Relaxed structures: Sc4Ru2NiGa

In Sc4Ru2NiGa, every Sc atom was replaced by Y, Zr or Hf. Each began in the structure of Sc4Ru2NiGa, and the atoms and the lattice relaxed within its symmetry.

Sc4Ru2NiGa (R-3m), relaxed in PBEsol (GPAW):
{"group": "R-3m", "cell": {"a": 4.51, "c": 22.155}, "sites": [["Ga", "3b", 0, 0, 0.5], ["Ni", "3a", 0, 0, 0], ["Ru", "6c", 0, 0, 0.249], ["Sc", "6c", 0, 0, 0.1211], ["Sc", "6c", 0, 0, 0.3719]]}

Y4Ru2NiGa (R-3m), relaxed in PBEsol (GPAW):
{"group": "R-3m", "cell": {"a": 4.8, "c": 23.558}, "sites": [["Ga", "3b", 0, 0, 0.5], ["Ni", "3a", 0, 0, 0], ["Ru", "6c", 0, 0, 0.2488], ["Y", "6c", 0, 0, 0.1212], ["Y", "6c", 0, 0, 0.3719]]}

Zr4Ru2NiGa (R-3m), relaxed in PBEsol (GPAW):
{"group": "R-3m", "cell": {"a": 4.589, "c": 22.483}, "sites": [["Ga", "3b", 0, 0, 0.5], ["Ni", "3a", 0, 0, 0], ["Ru", "6c", 0, 0, 0.2484], ["Zr", "6c", 0, 0, 0.1206], ["Zr", "6c", 0, 0, 0.371]]}

Hf4Ru2NiGa (R-3m), relaxed in PBEsol (GPAW):
{"group": "R-3m", "cell": {"a": 4.557, "c": 22.393}, "sites": [["Ga", "3b", 0, 0, 0.5], ["Hf", "6c", 0, 0, 0.1207], ["Hf", "6c", 0, 0, 0.3715], ["Ni", "3a", 0, 0, 0], ["Ru", "6c", 0, 0, 0.2496]]}

Y4Ru2NiGa (R-3m), held on the lattice of Sc4Ru2NiGa, relaxed in r2SCAN (VASP):
{"group": "R-3m", "cell": {"a": 4.553, "c": 22.36}, "sites": [["Ga", "3b", 0, 0, 0.5], ["Ni", "3a", 0, 0, 0], ["Ru", "6c", 0, 0, 0.2485], ["Y", "6c", 0, 0, 0.1215], ["Y", "6c", 0, 0, 0.3722]]}

Y4Ru2NiGa (R-3m), held on the lattice of Sc4Ru2NiGa, relaxed in PBEsol (GPAW):
{"group": "R-3m", "cell": {"a": 4.51, "c": 22.155}, "sites": [["Ga", "3b", 0, 0, 0.5], ["Ni", "3a", 0, 0, 0], ["Ru", "6c", 0, 0, 0.2481], ["Y", "6c", 0, 0, 0.1212], ["Y", "6c", 0, 0, 0.372]]}
